Relaxed structures: TaAs

A uniaxial stress strained TaAs along [100]. Positive strain is tensile. The atoms and the rest of the lattice relaxed, so that the only stress is the imposed one.

TaAs (I41md), relaxed in optPBE-vdW (VASP):
{"group": "I4_1md", "cell": {"a": 3.48, "c": 11.816}, "sites": [["As", "4a", 0, 0, 0.5825], ["Ta", "4a", 0, 0, 0.0002]]}

TaAs (I41md), relaxed in r2SCAN+D3(BJ)-ATM (our DFT code):
{"group": "I4_1md", "cell": {"a": 3.431, "c": 11.694}, "sites": [["As", "4a", 0, 0, 0.5827], ["Ta", "4a", 0, 0, 0]]}

TaAs (I41md), relaxed in HISS (our DFT code):
{"group": "I4_1md", "cell": {"a": 3.421, "c": 11.619}, "sites": [["As", "4a", 0, 0, 0.5826], ["Ta", "4a", 0, 0, 0.0001]]}

TaAs (I41md), -2% uniaxial strain along [100], relaxed in r2SCAN (our DFT code):
{"group": "Imm2", "cell": {"a": 3.37, "b": 3.47, "c": 11.797}, "sites": [["As", "2a", 0, 0, 0.5826], ["As", "2b", 0, 0.5, 0.8333], ["Ta", "2a", 0, 0, 0.999], ["Ta", "2b", 0, 0.5, 0.2505]]}

TaAs (I41md), -2% uniaxial strain along [100], relaxed in optPBE-vdW (VASP):
{"group": "Imm2", "cell": {"a": 3.41, "b": 3.511, "c": 11.884}, "sites": [["As", "2a", 0, 0, 0.8331], ["As", "2b", 0, 0.5, 0.5825], ["Ta", "2a", 0, 0, 0.2507], ["Ta", "2b", 0, 0.5, 0.9991]]}

TaAs (I41md), -2% uniaxial strain along [100], relaxed in r2SCAN+D3(BJ)-ATM (our DFT code):
{"group": "Imm2", "cell": {"a": 3.362, "b": 3.462, "c": 11.75}, "sites": [["As", "2a", 0, 0, 0.5825], ["As", "2b", 0, 0.5, 0.8332], ["Ta", "2a", 0, 0, 0.9991], ["Ta", "2b", 0, 0.5, 0.2506]]}

TaAs (I41md), -1% uniaxial strain along [100], relaxed in r2SCAN (our DFT code):
{"group": "Imm2", "cell": {"a": 3.404, "b": 3.455, "c": 11.776}, "sites": [["As", "2a", 0, 0, 0.833], ["As", "2b", 0, 0.5, 0.5827], ["Ta", "2a", 0, 0, 0.2502], ["Ta", "2b", 0, 0.5, 0.9995]]}

TaAs (I41md), -1% uniaxial strain along [100], relaxed in PBEsol (our DFT code):
{"group": "Imm2", "cell": {"a": 3.393, "b": 3.445, "c": 11.627}, "sites": [["As", "2a", 0, 0, 0.5823], ["As", "2b", 0, 0.5, 0.8327], ["Ta", "2a", 0, 0, 0.9999], ["Ta", "2b", 0, 0.5, 0.2505]]}

TaAs (I41md), -1% uniaxial strain along [100], relaxed in optPBE-vdW (VASP):
{"group": "Imm2", "cell": {"a": 3.445, "b": 3.497, "c": 11.85}, "sites": [["As", "2a", 0, 0, 0.8328], ["As", "2b", 0, 0.5, 0.5825], ["Ta", "2a", 0, 0, 0.2505], ["Ta", "2b", 0, 0.5, 0.9996]]}

TaAs (I41md), -1% uniaxial strain along [100], relaxed in r2SCAN+D3(BJ)-ATM (our DFT code):
{"group": "Imm2", "cell": {"a": 3.396, "b": 3.447, "c": 11.727}, "sites": [["As", "2a", 0, 0, 0.8329], ["As", "2b", 0, 0.5, 0.5826], ["Ta", "2a", 0, 0, 0.2503], ["Ta", "2b", 0, 0.5, 0.9996]]}

TaAs (I41md), -1% uniaxial strain along [100], relaxed in HSE06 (our DFT code):
{"group": "Imm2", "cell": {"a": 3.399, "b": 3.447, "c": 11.692}, "sites": [["As", "2a", 0, 0, 0.8329], ["As", "2b", 0, 0.5, 0.5825], ["Ta", "2a", 0, 0, 0.2503], ["Ta", "2b", 0, 0.5, 0.9997]]}

TaAs (I41md), -1% uniaxial strain along [100], relaxed in HISS (our DFT code):
{"group": "Imm2", "cell": {"a": 3.386, "b": 3.434, "c": 11.65}, "sites": [["As", "2a", 0, 0, 0.8329], ["As", "2b", 0, 0.5, 0.5826], ["Ta", "2a", 0, 0, 0.2503], ["Ta", "2b", 0, 0.5, 0.9996]]}

TaAs (I41md), +1% uniaxial strain along [100], relaxed in r2SCAN (our DFT code):
{"group": "Imm2", "cell": {"a": 3.423, "b": 3.473, "c": 11.708}, "sites": [["As", "2a", 0, 0, 0.6676], ["As", "2b", 0, 0.5, 0.4173], ["Ta", "2a", 0, 0, 0.2502], ["Ta", "2b", 0, 0.5, 0.9995]]}

TaAs (I41md), +1% uniaxial strain along [100], relaxed in PBEsol (our DFT code):
{"group": "Imm2", "cell": {"a": 3.409, "b": 3.461, "c": 11.576}, "sites": [["As", "2a", 0, 0, 0.6679], ["As", "2b", 0, 0.5, 0.4175], ["Ta", "2a", 0, 0, 0.2499], ["Ta", "2b", 0, 0.5, 0.9992]]}

TaAs (I41md), +1% uniaxial strain along [100], relaxed in optPBE-vdW (VASP):
{"group": "Imm2", "cell": {"a": 3.463, "b": 3.515, "c": 11.786}, "sites": [["As", "2a", 0, 0, 0.4174], ["As", "2b", 0, 0.5, 0.6678], ["Ta", "2a", 0, 0, 0.9994], ["Ta", "2b", 0, 0.5, 0.25]]}

TaAs (I41md), +1% uniaxial strain along [100], relaxed in r2SCAN+D3(BJ)-ATM (our DFT code):
{"group": "Imm2", "cell": {"a": 3.416, "b": 3.465, "c": 11.657}, "sites": [["As", "2a", 0, 0, 0.4173], ["As", "2b", 0, 0.5, 0.6677], ["Ta", "2a", 0, 0, 0.9995], ["Ta", "2b", 0, 0.5, 0.2501]]}

TaAs (I41md), +1% uniaxial strain along [100], relaxed in HSE06 (our DFT code):
{"group": "Imm2", "cell": {"a": 3.421, "b": 3.468, "c": 11.625}, "sites": [["As", "2a", 0, 0, 0.6677], ["As", "2b", 0, 0.5, 0.4174], ["Ta", "2a", 0, 0, 0.25], ["Ta", "2b", 0, 0.5, 0.9994]]}

TaAs (I41md), +1% uniaxial strain along [100], relaxed in HISS (our DFT code):
{"group": "Imm2", "cell": {"a": 3.409, "b": 3.455, "c": 11.584}, "sites": [["As", "2a", 0, 0, 0.6677], ["As", "2b", 0, 0.5, 0.4173], ["Ta", "2a", 0, 0, 0.2501], ["Ta", "2b", 0, 0.5, 0.9995]]}

TaAs (I41md), +2% uniaxial strain along [100], relaxed in r2SCAN (our DFT code):
{"group": "Imm2", "cell": {"a": 3.412, "b": 3.507, "c": 11.668}, "sites": [["As", "2a", 0, 0, 0.6679], ["As", "2b", 0, 0.5, 0.4173], ["Ta", "2a", 0, 0, 0.2503], ["Ta", "2b", 0, 0.5, 0.9991]]}

TaAs (I41md), +2% uniaxial strain along [100], relaxed in PBEsol (our DFT code):
{"group": "Imm2", "cell": {"a": 3.394, "b": 3.496, "c": 11.548}, "sites": [["As", "2a", 0, 0, 0.4175], ["As", "2b", 0, 0.5, 0.6682], ["Ta", "2a", 0, 0, 0.9988], ["Ta", "2b", 0, 0.5, 0.2501]]}

TaAs (I41md), +2% uniaxial strain along [100], relaxed in optPBE-vdW (VASP):
{"group": "Imm2", "cell": {"a": 3.449, "b": 3.549, "c": 11.756}, "sites": [["As", "2a", 0, 0, 0.4174], ["As", "2b", 0, 0.5, 0.668], ["Ta", "2a", 0, 0, 0.9989], ["Ta", "2b", 0, 0.5, 0.2502]]}

TaAs (I41md), +2% uniaxial strain along [100], relaxed in r2SCAN+D3(BJ)-ATM (our DFT code):
{"group": "Imm2", "cell": {"a": 3.403, "b": 3.499, "c": 11.623}, "sites": [["As", "2a", 0, 0, 0.6679], ["As", "2b", 0, 0.5, 0.4173], ["Ta", "2a", 0, 0, 0.2502], ["Ta", "2b", 0, 0.5, 0.9991]]}

TaAs (I41md), +2% uniaxial strain along [100], relaxed in HSE06 (our DFT code):
{"group": "Imm2", "cell": {"a": 3.409, "b": 3.502, "c": 11.591}, "sites": [["As", "2a", 0, 0, 0.4174], ["As", "2b", 0, 0.5, 0.668], ["Ta", "2a", 0, 0, 0.999], ["Ta", "2b", 0, 0.5, 0.2502]]}

TaAs (I41md), +2% uniaxial strain along [100], relaxed in HISS (our DFT code):
{"group": "Imm2", "cell": {"a": 3.398, "b": 3.489, "c": 11.55}, "sites": [["As", "2a", 0, 0, 0.4173], ["As", "2b", 0, 0.5, 0.668], ["Ta", "2a", 0, 0, 0.9991], ["Ta", "2b", 0, 0.5, 0.2503]]}

TaAs (I41md), +2% uniaxial strain along [100], other dimensions held, relaxed in r2SCAN (our DFT code):
{"group": "Imm2", "cell": {"a": 3.438, "b": 3.507, "c": 11.745}, "sites": [["As", "2a", 0, 0, 0.4173], ["As", "2b", 0, 0.5, 0.6677], ["Ta", "2a", 0, 0, 0.9994], ["Ta", "2b", 0, 0.5, 0.2502]]}

TaAs (I41md), +2% uniaxial strain along [100], other dimensions held, relaxed in PBEsol (our DFT code):
{"group": "Imm2", "cell": {"a": 3.427, "b": 3.496, "c": 11.599}, "sites": [["As", "2a", 0, 0, 0.4176], ["As", "2b", 0, 0.5, 0.6681], ["Ta", "2a", 0, 0, 0.999], ["Ta", "2b", 0, 0.5, 0.2499]]}

TaAs (I41md), +2% uniaxial strain along [100], other dimensions held, relaxed in optPBE-vdW (VASP):
{"group": "Imm2", "cell": {"a": 3.48, "b": 3.549, "c": 11.816}, "sites": [["As", "2a", 0, 0, 0.4175], ["As", "2b", 0, 0.5, 0.6679], ["Ta", "2a", 0, 0, 0.9992], ["Ta", "2b", 0, 0.5, 0.2501]]}

TaAs (I41md), +2% uniaxial strain along [100], other dimensions held, relaxed in r2SCAN+D3(BJ)-ATM (our DFT code):
{"group": "Imm2", "cell": {"a": 3.43, "b": 3.499, "c": 11.695}, "sites": [["As", "2a", 0, 0, 0.4173], ["As", "2b", 0, 0.5, 0.6678], ["Ta", "2a", 0, 0, 0.9993], ["Ta", "2b", 0, 0.5, 0.2502]]}

TaAs (I41md), +2% uniaxial strain along [100], other dimensions held, relaxed in HSE06 (our DFT code):
{"group": "Imm2", "cell": {"a": 3.433, "b": 3.502, "c": 11.661}, "sites": [["As", "2a", 0, 0, 0.6678], ["As", "2b", 0, 0.5, 0.4174], ["Ta", "2a", 0, 0, 0.2501], ["Ta", "2b", 0, 0.5, 0.9992]]}

TaAs (I41md), +2% uniaxial strain along [100], other dimensions held, relaxed in HISS (our DFT code):
{"group": "Imm2", "cell": {"a": 3.421, "b": 3.489, "c": 11.621}, "sites": [["As", "2a", 0, 0, 0.4173], ["As", "2b", 0, 0.5, 0.6678], ["Ta", "2a", 0, 0, 0.9993], ["Ta", "2b", 0, 0.5, 0.2502]]}
